Relaxed structures: Ni

Hydrostatic pressure was applied to Ni. The atoms and the lattice relaxed at each pressure.

Ni (Im-3m), at 2.5 GPa, relaxed in LDA (GPAW):
{"group": "Im-3m", "cell": {"a": 2.709}, "sites": [["Ni", "2a", 0, 0, 0]]}

Ni (Im-3m), at 5 GPa, relaxed in LDA (GPAW):
{"group": "Im-3m", "cell": {"a": 2.701}, "sites": [["Ni", "2a", 0, 0, 0]]}

Ni (Im-3m), at 10 GPa, relaxed in LDA (GPAW):
{"group": "Im-3m", "cell": {"a": 2.686}, "sites": [["Ni", "2a", 0, 0, 0]]}
